Relaxed structures: Ti2Se5S

In Ti2Se5S, every Ti atom was replaced by Zr or Hf. Each began in the structure of Ti2Se5S, and the atoms and the lattice relaxed within its symmetry.

Ti2Se5S (Pm), relaxed in r2SCAN+D3(BJ) (VASP):
{"group": "Pm", "cell": {"a": 5.248, "b": 3.527, "c": 9.155, "beta": 97.76}, "sites": [["S", "1b", 0.0327, 0.5, 0.8109], ["Se", "1a", 0.265, 0, 0.5521], ["Se", "1a", 0.3867, 0, 0.1664], ["Se", "1a", 0.9485, 0, 0.1774], ["Se", "1b", 0.6254, 0.5, 0.8391], ["Se", "1b", 0.7373, 0.5, 0.4509], ["Ti", "1a", 0.7901, 0, 0.6601], ["Ti", "1b", 0.2142, 0.5, 0.343]]}

Zr2Se5S (Pm), relaxed in rev-vdW-DF2 (VASP):
{"group": "Pm", "cell": {"a": 5.377, "b": 3.733, "c": 9.379, "beta": 97.4}, "sites": [["S", "1b", 0.0342, 0.5, 0.8163], ["Se", "1a", 0.2653, 0, 0.5575], ["Se", "1a", 0.3903, 0, 0.161], ["Se", "1a", 0.9464, 0, 0.1713], ["Se", "1b", 0.6237, 0.5, 0.8456], ["Se", "1b", 0.7369, 0.5, 0.4454], ["Zr", "1a", 0.7891, 0, 0.6622], ["Zr", "1b", 0.2142, 0.5, 0.3407]]}

Hf2Se5S (Pm), relaxed in rev-vdW-DF2 (VASP):
{"group": "Pm", "cell": {"a": 5.327, "b": 3.689, "c": 9.357, "beta": 97.28}, "sites": [["Hf", "1a", 0.788, 0, 0.6627], ["Hf", "1b", 0.2136, 0.5, 0.3394], ["S", "1b", 0.0351, 0.5, 0.8147], ["Se", "1a", 0.2639, 0, 0.5564], ["Se", "1a", 0.4006, 0, 0.1652], ["Se", "1a", 0.9437, 0, 0.1704], ["Se", "1b", 0.6181, 0.5, 0.8448], ["Se", "1b", 0.7368, 0.5, 0.4465]]}

Hf2Se5S (Pm), held on the lattice of Ti2Se5S, relaxed in r2SCAN+D3(BJ) (VASP):
{"group": "Pm", "cell": {"a": 5.248, "b": 3.527, "c": 9.157, "beta": 97.75}, "sites": [["Hf", "1a", 0.7901, 0, 0.6651], ["Hf", "1b", 0.2131, 0.5, 0.3363], ["S", "1b", 0.0394, 0.5, 0.8258], ["Se", "1a", 0.2659, 0, 0.5597], ["Se", "1a", 0.3954, 0, 0.1551], ["Se", "1a", 0.9375, 0, 0.1634], ["Se", "1b", 0.6215, 0.5, 0.8511], ["Se", "1b", 0.7371, 0.5, 0.4435]]}

Hf2Se5S (Pm), held on the lattice of Ti2Se5S, relaxed in rev-vdW-DF2 (VASP):
{"group": "Pm", "cell": {"a": 5.202, "b": 3.489, "c": 9.189, "beta": 97.39}, "sites": [["Hf", "1a", 0.7895, 0, 0.6683], ["Hf", "1b", 0.2114, 0.5, 0.3306], ["S", "1b", 0.045, 0.5, 0.8279], ["Se", "1a", 0.2652, 0, 0.5602], ["Se", "1a", 0.4146, 0, 0.1548], ["Se", "1a", 0.9244, 0, 0.1596], ["Se", "1b", 0.6134, 0.5, 0.8554], ["Se", "1b", 0.7366, 0.5, 0.4431]]}
